Relaxed structures: CsCu4S3

One point defect at a time was put into CsCu4S3: Cu vacancy; Cs vacancy; O interstitial. The perfect cell has 32 atoms. Its lattice was held, and the atoms relaxed.

A neutral O interstitial in CsCu4S3 (P4/mmm), 32-atom cell, relaxed in r2SCAN (VASP):
{"group": "I4mm", "cell": {"a": 7.887, "c": 19.418}, "sites": [["Cs", "8c", 0.2492, 0.2492, 0.9893], ["Cu", "8d", 0, 0.2498, 0.1653], ["Cu", "8d", 0, 0.2503, 0.8149], ["Cu", "8d", 0, 0.2517, 0.3148], ["Cu", "8d", 0, 0.2601, 0.6703], ["O", "2a", 0, 0, 0.5376], ["S", "2a", 0, 0, 0.1057], ["S", "2a", 0, 0, 0.3718], ["S", "2a", 0, 0, 0.6191], ["S", "2a", 0, 0, 0.8744], ["S", "4b", 0, 0.5, 0.1042], ["S", "4b", 0, 0.5, 0.3752], ["S", "8c", 0.249, 0.249, 0.241]]}

A neutral O interstitial in CsCu4S3 (P4/mmm), 32-atom cell, relaxed in PBEsol (VASP):
{"group": "I4mm", "cell": {"a": 7.781, "c": 19.134}, "sites": [["Cs", "8c", 0.2485, 0.2485, 0.9892], ["Cu", "8d", 0, 0.2498, 0.1652], ["Cu", "8d", 0, 0.2506, 0.8152], ["Cu", "8d", 0, 0.2519, 0.3152], ["Cu", "8d", 0, 0.2614, 0.6702], ["O", "2a", 0, 0, 0.5353], ["S", "2a", 0, 0, 0.1036], ["S", "2a", 0, 0, 0.3739], ["S", "2a", 0, 0, 0.6181], ["S", "2a", 0, 0, 0.8763], ["S", "4b", 0, 0.5, 0.1018], ["S", "4b", 0, 0.5, 0.3775], ["S", "8c", 0.2488, 0.2488, 0.241]]}
